Relaxed structures: CrPt2Ni

In CrPt2Ni, one Ni atom in 8 was replaced by Co or Au. All runs used one cell of 32 atoms, in which the atoms and the lattice relaxed.

Co substituting for Ni in CrPt2Ni (I-4m2), 1 in 8, spin-polarized, relaxed in PBEsol:
32
Lattice="7.4203 0 0 0 7.4337 0 -3.7102 3.7168 7.656" pbc="T T T"
Pt 1.855 1.854 0.003
Cr 0 3.717 0.003
Cr 3.71 3.717 0.003
Pt 1.855 5.58 0.003
Cr -0.001 7.434 0.002
Cr 3.711 7.434 0.002
Pt -0.004 1.865 1.913
Pt 3.715 1.865 1.913
Ni 1.855 3.717 1.907
Co 5.565 3.717 1.946
Pt -0.004 5.568 1.913
Pt 3.715 5.568 1.913
Ni 1.855 7.434 1.914
Ni 5.565 7.434 1.905
Cr 5.565 1.861 3.814
Pt 0.002 3.717 3.825
Pt 3.708 3.717 3.825
Cr 1.855 5.581 3.828
Cr 5.565 5.572 3.814
Pt -0.007 7.434 3.825
Pt 3.717 7.434 3.825
Cr 1.855 9.286 3.828
Pt -1.855 3.717 5.745
Pt 1.855 3.717 5.742
Ni 0 5.574 5.743
Ni 3.71 5.574 5.743
Pt 1.855 7.434 5.74
Ni 0 9.293 5.743
Ni 3.71 9.293 5.743
Pt -1.855 7.434 5.756
Pt 1.855 5.582 7.653
Pt 1.855 9.286 7.653

Au substituting for Ni in CrPt2Ni (I-4m2), 1 in 8, spin-polarized, relaxed in PBEsol:
{"group": "I-4m2", "cell": {"a": 7.47, "c": 15.407}, "sites": [["Au", "2c", 0, 0.5, 0.25], ["Cr", "8i", 0, 0.2463, 0.1224], ["Cr", "8i", 0, 0.2513, 0.6245], ["Ni", "2d", 0, 0.5, 0.75], ["Ni", "4e", 0, 0, 0.2489], ["Ni", "8g", 0.2498, 0.2498, 0], ["Pt", "2a", 0, 0, 0], ["Pt", "2b", 0, 0, 0.5], ["Pt", "4f", 0, 0.5, 0.0011], ["Pt", "8h", 0.2431, 0.2569, 0.75], ["Pt", "8i", 0, 0.2434, 0.3764], ["Pt", "8i", 0, 0.2506, 0.8763]]}
